Computed properties of AgAuGa2S4 (P2221)

This crystal was derived from AgGaS2 (I-42d) by making a 2 + 2 superlattice of Ag and Au (001) planes.

Method
PBEsol: plane-wave DFT (GPAW), gave the structure
HSE06: hybrid DFT (VASP), at the PBEsol geometry
PET-MAD-S 1.6: machine-learned potential, relaxed for itself

Computing times, on virtual CPUs of a shared Intel Xeon server
Method | k-points | One run
PBEsol (GPAW) | 4×4×2 | 3.9 min on 2 CPUs
r2SCAN (VASP) | 4×4×2 | not given
mTASK (VASP) | 4×4×2 | not given
PBE0 (VASP) | 2×2×1 | not given
HSE06 (VASP) | 2×2×1 | not given
PET-MAD-S 1.6 | n/a | under 1 s on 1 CPU
One run is the wall time to compute the 16-atom cell from scratch, at fixed geometry with those k-points, plus any analysis of its bands, orbitals and charges, which differs between methods.

A machine-learned potential finds that this structure, once disturbed, distorts and gains at least 18 meV per atom. The formation energy's elemental references include the S8 molecule.

Structure
The crystal is orthorhombic (P2221). Its primitive cell in POSCAR format:
AgAuGa2S4
1.0
5.6504 0 0
0 5.6295 0
0 0 10.6503
S Ga Au Ag
8 4 2 2
Direct
0.75 0.7707 0.375
0.25 0.2803 0.875
0.2782 0.7527 0.1253
0.7782 0.2473 0.6247
0.25 0.2293 0.375
0.75 0.7197 0.875
0.7218 0.2473 0.1253
0.2218 0.7527 0.6247
0.5 0 0.2531
0 0.5 0.7488
0.5 0.5 0.0012
0 0 0.4969
0 0.5 0.242
0.5 0.5 0.508
0.5 0 0.7525
0 0 0.9975

Properties
Band gap (eV): PBEsol gives 0.29, HSE06 gives 1.47
Formation energy (eV/atom): PBEsol gives −0.448, PET-MAD-S 1.6 gives −0.564
Volume per atom (Å³): PBEsol gives 21.17, PET-MAD-S 1.6 gives 21.52

The PBEsol gap is so narrow that the bands may be crossed or inverted. PBE0 typically makes a semiconductor's gap 0.5 eV too wide. The hybrid PBE0 in the program VASP disagrees on the band gap, giving 2.13 eV.

Stability
At 0 K, PET-MAD-S 1.6 finds it unstable, with imaginary vibration at the zone centre (down to 26i cm⁻¹).